Trigonal LaAu2AgGa2 from first principles

LaAu2AgGa2 was derived from YAu2AgGa2 (P-3m1) by replacing Y by La.

Method
Structure relaxed by r2SCAN in our DFT code. Relaxed separately: PBEsol (our DFT code).

Computing times, on virtual CPUs of a shared AMD EPYC server
Method | k-points | One run
r2SCAN (our DFT code) | 10×10×6 | 57 s on 1 CPU
PBEsol (our DFT code) | 10×10×6 | 35 s on 1 CPU
TM (VASP) | 10×10×6 | not given
r2SCAN+D3(BJ)+SOC (our DFT code) | 10×10×6 | 83 s on 2 CPUs
HSE06 (our DFT code) | 8×8×5 | 54 s on 6 CPUs
One run is the wall time to compute the 6-atom cell from scratch, at fixed geometry with those k-points, plus any analysis of its bands, orbitals and charges, which differs between methods.

The plasma energy is the unscreened one, from the bands' slopes on the Fermi surface, which was sampled on a fine grid of its own, and not on the k-mesh. It is not the plasmon's energy, which is shifted by transitions between bands. Among metals that have been measured, Drude fits to optical data mostly come within 10% of such values for simple and noble metals. They are up to about 40% lower for transition metals and their compounds, and lower still for strongly correlated ones. The mean over directions is a root mean square, and can be far from the value in any one direction: here the values in the basal plane and along c differ by a factor of up to 2.2. Spin-orbit coupling can matter with Au: in tests on metals with 5d elements, it lowered the plasma energy by 5% typically and 17% at most. The resistivity is only the part that phonons cause in a perfect, ordered crystal, by the Boltzmann equation with harmonic phonons and no thermal expansion. In tests, half of 74 compounds measured 1.1 to 2 times r2SCAN's value, or 1.2 to 2.1 times PBEsol's, in part from their defects. A quarter measured more, carbides often several times as much, and a few about a third less than was computed. Spin-orbit coupling is left out, and can matter with Au: in tests with Ta, W, Re, Ir and Pt, leaving it out put the resistivity 4 to 36% low. The mean over directions is the inverse of the mean conductivity, and is near a polycrystal's value.

Structure
The crystal is trigonal (P-3m1). Its primitive cell in fractional coordinates:
a, b, c = 4.465, 4.465, 7.143 Å; α, β, γ = 90°, 90°, 120°
Ga 0.3333 0.6667 0.6906
Ga 0.6667 0.3333 0.3094
La 0 0 0
Ag 0 0 0.5
Au 0.3333 0.6667 0.2895
Au 0.6667 0.3333 0.7105

Stability
At 0 K, r2SCAN finds no imaginary vibration in a supercell of 192 atoms.

Properties
Formation energy (eV/atom): r2SCAN gives −0.566, PBEsol gives −0.541
Volume per atom (Å³): r2SCAN gives 20.56, PBEsol gives 19.91
Resistivity from phonons at 300 K (mean over directions), in μΩ cm: r2SCAN gives 36.6, PBEsol gives 38.6
Drude plasma energy (mean over directions), in eV: r2SCAN gives 5.10, PBEsol gives 4.92

It has no band gap in r2SCAN. It has none in HSE06 either.